Trigonal Li2Nb2O3S3 from first principles

The starting structure is that of LiTaO3 (R3c), with half of the O replaced by S and Ta replaced by Nb in one ordered arrangement.

How was it computed?
Structure relaxed by PBEsol in the program VASP. Relaxed separately: the machine-learned potential SevenNet-l3i5.

Computing times, on virtual CPUs of a shared server
Method | k-points | One run
PBEsol (VASP) | 7×7×7 | 4.8 min on 1 CPU
SevenNet-l3i5 | n/a | under 1 s on 1 CPU
One run is the wall time to compute the 10-atom cell from scratch, at fixed geometry with those k-points, plus any analysis of its bands, orbitals and charges, which differs between methods.

A machine-learned potential finds that this structure, once disturbed, distorts and gains at least 36 meV per atom. The formation energy's elemental references include the S8 molecule. In PBEsol, the conduction edge lies off the points of symmetry and was only roughly located, which at times puts the electron mass 10% or more off. In PBEsol, the valence edge lies off the points of symmetry and was only roughly located, which at times puts the hole mass 10% or more off.

What does the calculation predict?
Band gap (eV): PBEsol gives 0.65
Formation energy (eV/atom): PBEsol gives −1.681, SevenNet-l3i5 gives −1.578
Volume per atom (Å³): PBEsol gives 14.61, SevenNet-l3i5 gives 15.24
Harmonic-mean electron mass (m_e): PBEsol gives 0.744
Harmonic-mean hole mass (m_e): PBEsol gives 0.53

In PBEsol the gap is indirect; the valence edge is mainly S p; the conduction edge is mainly Nb d.

What is known of its stability?
At 0 K, SevenNet-l3i5 finds it unstable against strain.

Where are the atoms?
Trigonal, R3 (No. 146, hexagonal axes), with a = 5.662 Å, c = 15.790 Å
Li 3a (0, 0, 0.7286), 3a (0, 0, 0.1868)
O 9b (0.2562, 0.3268, 0.1019)
S 9b (0.0227, 0.3595, 0.2701)
Nb 3a (0, 0, 0.0125), 3a (0, 0, 0.4798)